Relaxed structures: VHfTaC3

In VHfTaC3, every V atom was replaced by Nb, Mo or W. Each began in the structure of VHfTaC3, and the atoms and the lattice relaxed within its symmetry.

VHfTaC3 (Imm2), relaxed in PBEsol (our DFT code):
{"group": "Imm2", "cell": {"a": 3.114, "b": 4.423, "c": 9.303}, "sites": [["C", "2b", 0, 0.5, 0.3289], ["C", "2b", 0, 0.5, 0.6754], ["C", "2b", 0, 0.5, 0.9955], ["Hf", "2a", 0, 0, 0.9995], ["Ta", "2a", 0, 0, 0.6652], ["V", "2a", 0, 0, 0.3355]]}

VHfTaC3 (Imm2), relaxed in LDA (GPAW):
{"group": "Imm2", "cell": {"a": 3.094, "b": 4.395, "c": 9.242}, "sites": [["C", "2b", 0, 0.5, 0.3285], ["C", "2b", 0, 0.5, 0.6758], ["C", "2b", 0, 0.5, 0.9955], ["Hf", "2a", 0, 0, 0.9996], ["Ta", "2a", 0, 0, 0.6651], ["V", "2a", 0, 0, 0.3355]]}

VHfTaC3 (Imm2), relaxed in MS-B86bl (VASP):
{"group": "Imm2", "cell": {"a": 3.13, "b": 4.45, "c": 9.358}, "sites": [["C", "2b", 0, 0.5, 0.329], ["C", "2b", 0, 0.5, 0.6749], ["C", "2b", 0, 0.5, 0.9958], ["Hf", "2a", 0, 0, 0.9993], ["Ta", "2a", 0, 0, 0.6652], ["V", "2a", 0, 0, 0.3359]]}

VHfTaC3 (Imm2), relaxed in r2SCAN+SOC (our DFT code):
{"group": "Imm2", "cell": {"a": 3.132, "b": 4.448, "c": 9.361}, "sites": [["C", "2b", 0, 0.5, 0.3287], ["C", "2b", 0, 0.5, 0.6746], ["C", "2b", 0, 0.5, 0.9967], ["Hf", "2a", 0, 0, 0.9992], ["Ta", "2a", 0, 0, 0.6655], ["V", "2a", 0, 0, 0.3353]]}

VHfTaC3 (Imm2), relaxed in HSE06 (our DFT code):
{"group": "Imm2", "cell": {"a": 3.123, "b": 4.43, "c": 9.326}, "sites": [["C", "2b", 0, 0.5, 0.3286], ["C", "2b", 0, 0.5, 0.6759], ["C", "2b", 0, 0.5, 0.9953], ["Hf", "2a", 0, 0, 0.9993], ["Ta", "2a", 0, 0, 0.6653], ["V", "2a", 0, 0, 0.3357]]}

VHfTaC3 (Imm2), relaxed in HSEsol (our DFT code):
{"group": "Imm2", "cell": {"a": 3.104, "b": 4.405, "c": 9.272}, "sites": [["C", "2b", 0, 0.5, 0.3288], ["C", "2b", 0, 0.5, 0.6761], ["C", "2b", 0, 0.5, 0.9948], ["Hf", "2a", 0, 0, 0.9995], ["Ta", "2a", 0, 0, 0.6652], ["V", "2a", 0, 0, 0.3357]]}

VHfTaC3 (Imm2), relaxed in AM05 (SIESTA):
{"group": "Imm2", "cell": {"a": 3.117, "b": 4.428, "c": 9.317}, "sites": [["C", "2b", 0, 0.5, 0.3287], ["C", "2b", 0, 0.5, 0.6754], ["C", "2b", 0, 0.5, 0.9957], ["Hf", "2a", 0, 0, 0.9995], ["Ta", "2a", 0, 0, 0.6652], ["V", "2a", 0, 0, 0.3354]]}

NbHfTaC3 (Imm2), relaxed in LDA (GPAW):
{"group": "Imm2", "cell": {"a": 3.153, "b": 4.465, "c": 9.466}, "sites": [["C", "2b", 0, 0.5, 0.0017], ["C", "2b", 0, 0.5, 0.3292], ["C", "2b", 0, 0.5, 0.6694], ["Hf", "2a", 0, 0, 0.9997], ["Nb", "2a", 0, 0, 0.3346], ["Ta", "2a", 0, 0, 0.6654]]}

NbHfTaC3 (Imm2), relaxed in MS-B86bl (VASP):
{"group": "Imm2", "cell": {"a": 3.191, "b": 4.518, "c": 9.578}, "sites": [["C", "2b", 0, 0.5, 0.0021], ["C", "2b", 0, 0.5, 0.3298], ["C", "2b", 0, 0.5, 0.6685], ["Hf", "2a", 0, 0, 0.9997], ["Nb", "2a", 0, 0, 0.3347], ["Ta", "2a", 0, 0, 0.6653]]}

NbHfTaC3 (Imm2), relaxed in r2SCAN+SOC (our DFT code):
{"group": "Imm2", "cell": {"a": 3.195, "b": 4.522, "c": 9.591}, "sites": [["C", "2b", 0, 0.5, 0.0027], ["C", "2b", 0, 0.5, 0.3294], ["C", "2b", 0, 0.5, 0.6683], ["Hf", "2a", 0, 0, 0.9997], ["Nb", "2a", 0, 0, 0.3346], ["Ta", "2a", 0, 0, 0.6653]]}

NbHfTaC3 (Imm2), relaxed in HSE06 (our DFT code):
{"group": "Imm2", "cell": {"a": 3.19, "b": 4.498, "c": 9.568}, "sites": [["C", "2b", 0, 0.5, 0.0021], ["C", "2b", 0, 0.5, 0.3294], ["C", "2b", 0, 0.5, 0.6689], ["Hf", "2a", 0, 0, 0.9997], ["Nb", "2a", 0, 0, 0.3347], ["Ta", "2a", 0, 0, 0.6652]]}

NbHfTaC3 (Imm2), relaxed in HSEsol (our DFT code):
{"group": "Imm2", "cell": {"a": 3.173, "b": 4.475, "c": 9.518}, "sites": [["C", "2b", 0, 0.5, 0.002], ["C", "2b", 0, 0.5, 0.3295], ["C", "2b", 0, 0.5, 0.6689], ["Hf", "2a", 0, 0, 0.9997], ["Nb", "2a", 0, 0, 0.3347], ["Ta", "2a", 0, 0, 0.6652]]}

NbHfTaC3 (Imm2), relaxed in AM05 (SIESTA):
{"group": "Imm2", "cell": {"a": 3.178, "b": 4.498, "c": 9.54}, "sites": [["C", "2b", 0, 0.5, 0.0023], ["C", "2b", 0, 0.5, 0.3294], ["C", "2b", 0, 0.5, 0.6686], ["Hf", "2a", 0, 0, 0.9996], ["Nb", "2a", 0, 0, 0.3346], ["Ta", "2a", 0, 0, 0.6655]]}

MoHfTaC3 (Imm2), unstable to distortion according to a learned potential, relaxed in PBEsol (our DFT code):
{"group": "Imm2", "cell": {"a": 3.144, "b": 4.459, "c": 9.442}, "sites": [["C", "2b", 0, 0.5, 0.002], ["C", "2b", 0, 0.5, 0.3288], ["C", "2b", 0, 0.5, 0.6698], ["Hf", "2a", 0, 0, 0.9987], ["Mo", "2a", 0, 0, 0.3349], ["Ta", "2a", 0, 0, 0.6658]]}

MoHfTaC3 (Imm2), unstable to distortion according to a learned potential, relaxed in MS-B86bl (VASP):
{"group": "Imm2", "cell": {"a": 3.16, "b": 4.483, "c": 9.489}, "sites": [["C", "2b", 0, 0.5, 0.0028], ["C", "2b", 0, 0.5, 0.329], ["C", "2b", 0, 0.5, 0.6689], ["Hf", "2a", 0, 0, 0.9987], ["Mo", "2a", 0, 0, 0.3347], ["Ta", "2a", 0, 0, 0.6658]]}

MoHfTaC3 (Imm2), unstable to distortion according to a learned potential, relaxed in r2SCAN+SOC (our DFT code):
{"group": "Imm2", "cell": {"a": 3.164, "b": 4.486, "c": 9.497}, "sites": [["C", "2b", 0, 0.5, 0.0036], ["C", "2b", 0, 0.5, 0.3287], ["C", "2b", 0, 0.5, 0.6688], ["Hf", "2a", 0, 0, 0.9986], ["Mo", "2a", 0, 0, 0.3346], ["Ta", "2a", 0, 0, 0.6657]]}

MoHfTaC3 (Imm2), unstable to distortion according to a learned potential, relaxed in HSE06 (our DFT code):
{"group": "Imm2", "cell": {"a": 3.152, "b": 4.471, "c": 9.464}, "sites": [["C", "2b", 0, 0.5, 0.003], ["C", "2b", 0, 0.5, 0.3285], ["C", "2b", 0, 0.5, 0.6695], ["Hf", "2a", 0, 0, 0.9986], ["Mo", "2a", 0, 0, 0.3351], ["Ta", "2a", 0, 0, 0.6653]]}

MoHfTaC3 (Imm2), unstable to distortion according to a learned potential, relaxed in HSEsol (our DFT code):
{"group": "Imm2", "cell": {"a": 3.135, "b": 4.447, "c": 9.413}, "sites": [["C", "2b", 0, 0.5, 0.0026], ["C", "2b", 0, 0.5, 0.3286], ["C", "2b", 0, 0.5, 0.6696], ["Hf", "2a", 0, 0, 0.9987], ["Mo", "2a", 0, 0, 0.335], ["Ta", "2a", 0, 0, 0.6654]]}

WHfTaC3 (Imm2), unstable to distortion according to a learned potential, relaxed in r2SCAN (our DFT code):
{"group": "Imm2", "cell": {"a": 3.158, "b": 4.484, "c": 9.498}, "sites": [["C", "2b", 0, 0.5, 0.0004], ["C", "2b", 0, 0.5, 0.3292], ["C", "2b", 0, 0.5, 0.6708], ["Hf", "2a", 0, 0, 0.9993], ["Ta", "2a", 0, 0, 0.6663], ["W", "2a", 0, 0, 0.334]]}

WHfTaC3 (Imm2), unstable to distortion according to a learned potential, relaxed in PBEsol (our DFT code):
{"group": "Imm2", "cell": {"a": 3.14, "b": 4.458, "c": 9.45}, "sites": [["C", "2b", 0, 0.5, 0.3294], ["C", "2b", 0, 0.5, 0.6711], ["C", "2b", 0, 0.5, 0.9997], ["Hf", "2a", 0, 0, 0.9995], ["Ta", "2a", 0, 0, 0.6662], ["W", "2a", 0, 0, 0.3341]]}

WHfTaC3 (Imm2), unstable to distortion according to a learned potential, relaxed in MS-B86bl (VASP):
{"group": "Imm2", "cell": {"a": 3.153, "b": 4.478, "c": 9.49}, "sites": [["C", "2b", 0, 0.5, 0.0001], ["C", "2b", 0, 0.5, 0.3296], ["C", "2b", 0, 0.5, 0.6705], ["Hf", "2a", 0, 0, 0.9994], ["Ta", "2a", 0, 0, 0.6663], ["W", "2a", 0, 0, 0.334]]}

WHfTaC3 (Imm2), unstable to distortion according to a learned potential, relaxed in r2SCAN+SOC (our DFT code):
{"group": "Imm2", "cell": {"a": 3.157, "b": 4.482, "c": 9.494}, "sites": [["C", "2b", 0, 0.5, 0.0005], ["C", "2b", 0, 0.5, 0.3292], ["C", "2b", 0, 0.5, 0.6707], ["Hf", "2a", 0, 0, 0.9993], ["Ta", "2a", 0, 0, 0.6663], ["W", "2a", 0, 0, 0.3341]]}

WHfTaC3 (Imm2), unstable to distortion according to a learned potential, relaxed in HSE06 (our DFT code):
{"group": "Imm2", "cell": {"a": 3.149, "b": 4.467, "c": 9.474}, "sites": [["C", "2b", 0, 0.5, 0.0004], ["C", "2b", 0, 0.5, 0.329], ["C", "2b", 0, 0.5, 0.6709], ["Hf", "2a", 0, 0, 0.9994], ["Ta", "2a", 0, 0, 0.6659], ["W", "2a", 0, 0, 0.3344]]}

WHfTaC3 (Imm2), unstable to distortion according to a learned potential, relaxed in HSEsol (our DFT code):
{"group": "Imm2", "cell": {"a": 3.132, "b": 4.443, "c": 9.425}, "sites": [["C", "2b", 0, 0.5, 0.0002], ["C", "2b", 0, 0.5, 0.3292], ["C", "2b", 0, 0.5, 0.6709], ["Hf", "2a", 0, 0, 0.9994], ["Ta", "2a", 0, 0, 0.666], ["W", "2a", 0, 0, 0.3343]]}

NbHfTaC3 (Imm2), held on the lattice of VHfTaC3, relaxed in r2SCAN (our DFT code):
{"group": "Imm2", "cell": {"a": 3.134, "b": 4.45, "c": 9.365}, "sites": [["C", "2b", 0, 0.5, 0.0021], ["C", "2b", 0, 0.5, 0.3297], ["C", "2b", 0, 0.5, 0.6685], ["Hf", "2a", 0, 0, 0.9997], ["Nb", "2a", 0, 0, 0.3347], ["Ta", "2a", 0, 0, 0.6653]]}

NbHfTaC3 (Imm2), held on the lattice of VHfTaC3, relaxed in PBEsol (our DFT code):
{"group": "Imm2", "cell": {"a": 3.114, "b": 4.423, "c": 9.303}, "sites": [["C", "2b", 0, 0.5, 0.0016], ["C", "2b", 0, 0.5, 0.3298], ["C", "2b", 0, 0.5, 0.6688], ["Hf", "2a", 0, 0, 0.9997], ["Nb", "2a", 0, 0, 0.3346], ["Ta", "2a", 0, 0, 0.6655]]}

NbHfTaC3 (Imm2), held on the lattice of VHfTaC3, relaxed in MS-B86bl (VASP):
{"group": "Imm2", "cell": {"a": 3.13, "b": 4.45, "c": 9.357}, "sites": [["C", "2b", 0, 0.5, 0.0016], ["C", "2b", 0, 0.5, 0.3301], ["C", "2b", 0, 0.5, 0.6686], ["Hf", "2a", 0, 0, 0.9997], ["Nb", "2a", 0, 0, 0.3348], ["Ta", "2a", 0, 0, 0.6653]]}

NbHfTaC3 (Imm2), held on the lattice of VHfTaC3, relaxed in r2SCAN+SOC (our DFT code):
{"group": "Imm2", "cell": {"a": 3.132, "b": 4.448, "c": 9.361}, "sites": [["C", "2b", 0, 0.5, 0.0022], ["C", "2b", 0, 0.5, 0.3297], ["C", "2b", 0, 0.5, 0.6684], ["Hf", "2a", 0, 0, 0.9997], ["Nb", "2a", 0, 0, 0.3347], ["Ta", "2a", 0, 0, 0.6653]]}

NbHfTaC3 (Imm2), held on the lattice of VHfTaC3, relaxed in HSE06 (our DFT code):
{"group": "Imm2", "cell": {"a": 3.123, "b": 4.43, "c": 9.326}, "sites": [["C", "2b", 0, 0.5, 0.0015], ["C", "2b", 0, 0.5, 0.3297], ["C", "2b", 0, 0.5, 0.6691], ["Hf", "2a", 0, 0, 0.9997], ["Nb", "2a", 0, 0, 0.3348], ["Ta", "2a", 0, 0, 0.6652]]}

NbHfTaC3 (Imm2), held on the lattice of VHfTaC3, relaxed in HSEsol (our DFT code):
{"group": "Imm2", "cell": {"a": 3.105, "b": 4.405, "c": 9.272}, "sites": [["C", "2b", 0, 0.5, 0.0014], ["C", "2b", 0, 0.5, 0.3298], ["C", "2b", 0, 0.5, 0.669], ["Hf", "2a", 0, 0, 0.9997], ["Nb", "2a", 0, 0, 0.3348], ["Ta", "2a", 0, 0, 0.6652]]}
